Relaxed structures: ZrWMoN2

One point defect at a time was put into ZrWMoN2: Zr vacancy; B interstitial. The perfect cell has 30 atoms. Its lattice was held, and the atoms relaxed.

ZrWMoN2 (Cc), relaxed in PBEsol:
{"group": "Cc", "cell": {"a": 8.858, "b": 5.219, "c": 5.963, "beta": 119.48}, "sites": [["Mo", "4a", 0.3363, 0.4195, 0.2514], ["N", "4a", 0.095, 0.2372, 0.0134], ["N", "4a", 0.4045, 0.2611, 0.9858], ["W", "4a", 0.1635, 0.0811, 0.7488], ["Zr", "4a", 0.0007, 0.4205, 0.2505]]}

A neutral Zr vacancy in ZrWMoN2 (Cc), 30-atom cell, relaxed in r2SCAN:
29
Lattice="-2.9342 0 5.2258 5.9518 0 5.2734 4.443 7.8765 0.0238" pbc="T T T"
Mo 2.264 2.178 1.327
Zr 3.717 4.83 1.334
W 5.166 7.444 1.327
N 2.157 3.879 2.561
N 3.752 1.377 2.684
N 3.79 6.668 2.746
W 3.686 3.024 3.904
Zr 2.248 5.681 3.947
W -0.678 0.472 3.992
Mo 0.801 3.024 3.978
Mo 5.274 5.706 3.991
N 0.756 1.351 5.184
N 5.129 3.972 5.191
N -2.132 1.241 5.291
N 2.329 3.868 5.326
N 6.757 6.479 5.382
W 2.209 2.173 6.551
Zr 5.222 2.186 6.583
Mo 3.763 4.812 6.595
W 6.675 4.801 6.575
Mo 8.205 7.449 6.602
Zr 5.224 7.459 6.586
N 3.687 1.247 7.815
N 3.663 6.527 7.787
N 5.302 3.99 7.971
Mo 2.237 0.466 9.136
Zr 3.758 3.049 9.196
W 5.125 5.725 9.161
N 6.64 6.651 10.404

A neutral Zr vacancy in ZrWMoN2 (Cc), 30-atom cell, relaxed in PBEsol:
29
Lattice="-2.9434 0 5.1854 5.9142 0 5.2011 4.4288 7.8289 0.0078" pbc="T T T"
Mo 2.259 2.16 1.305
Zr 3.699 4.799 1.308
W 5.145 7.393 1.306
N 2.14 3.852 2.529
N 3.727 1.362 2.653
N 3.761 6.622 2.699
W -0.702 0.468 3.947
Mo 0.784 3.016 3.937
W 3.66 3.015 3.852
Zr 2.226 5.648 3.9
Mo 5.244 5.675 3.925
N 0.735 1.344 5.127
N 5.094 3.955 5.122
N 9.531 6.611 5.103
N -2.146 1.235 5.253
N 2.303 3.847 5.265
N 6.71 6.45 5.297
W 2.177 2.157 6.481
Zr 5.181 2.174 6.5
Mo 3.733 4.78 6.515
W 6.626 4.769 6.487
Zr 5.184 7.411 6.504
Mo 8.155 7.397 6.5
N 3.647 1.237 7.721
N 3.631 6.487 7.707
N 5.257 3.967 7.875
Mo 2.21 0.464 9.044
Zr 3.712 3.031 9.093
W 5.083 5.692 9.064

A neutral B interstitial in ZrWMoN2 (Cc), 30-atom cell, relaxed in r2SCAN:
31
Lattice="-2.9342 0 5.2258 5.9518 0 5.2734 4.443 7.8765 0.0238" pbc="T T T"
Mo 2.214 2.21 1.33
Zr 3.736 4.852 1.347
W 5.167 7.503 1.314
N 2.161 3.907 2.537
B 0.755 1.308 2.626
N 3.785 1.377 2.723
N 3.794 6.622 2.731
W -0.702 0.416 3.924
W 3.715 3.069 3.913
Zr 2.224 5.655 3.928
Zr 2.329 0.399 4.03
Mo 0.785 2.995 3.963
Mo 5.229 5.67 3.974
N -2.12 1.241 5.219
N 5.133 4.011 5.186
N 9.593 6.608 5.229
N 0.7 1.375 5.262
N 2.304 3.879 5.314
N 6.762 6.473 5.352
Zr 5.142 2.229 6.497
W 2.215 2.231 6.567
W 6.671 4.826 6.572
Mo 3.759 4.86 6.575
Mo 8.182 7.442 6.628
Zr 5.23 7.451 6.6
N 3.676 1.261 7.795
N 3.679 6.529 7.83
N 5.291 3.987 7.942
Mo 2.303 0.385 9.186
Zr 3.748 3.044 9.178
W 5.206 5.641 9.198

A neutral B interstitial in ZrWMoN2 (Cc), 30-atom cell, relaxed in PBEsol:
31
Lattice="-2.9434 0 5.1854 5.9142 0 5.2011 4.4288 7.8289 0.0078" pbc="T T T"
Mo 2.21 2.189 1.309
Zr 3.715 4.818 1.317
W 5.142 7.44 1.283
N 2.148 3.878 2.509
B 0.746 1.303 2.597
N 3.761 1.369 2.682
N 3.769 6.58 2.689
W -0.723 0.423 3.889
Mo 0.772 2.993 3.92
W 3.682 3.059 3.864
Zr 2.206 5.624 3.885
Mo 5.202 5.643 3.913
Zr 2.305 0.398 3.981
N 5.099 3.993 5.118
N 9.539 6.574 5.141
N -2.136 1.235 5.18
N 0.679 1.371 5.204
N 2.283 3.855 5.258
N 6.722 6.434 5.278
Zr 5.104 2.214 6.418
W 2.186 2.208 6.501
Mo 3.729 4.823 6.496
W 6.623 4.789 6.489
Zr 5.189 7.404 6.516
Mo 8.142 7.387 6.533
N 3.641 1.246 7.71
N 3.637 6.485 7.74
N 5.246 3.961 7.847
Mo 2.265 0.394 9.082
Zr 3.703 3.028 9.077
W 5.153 5.615 9.091
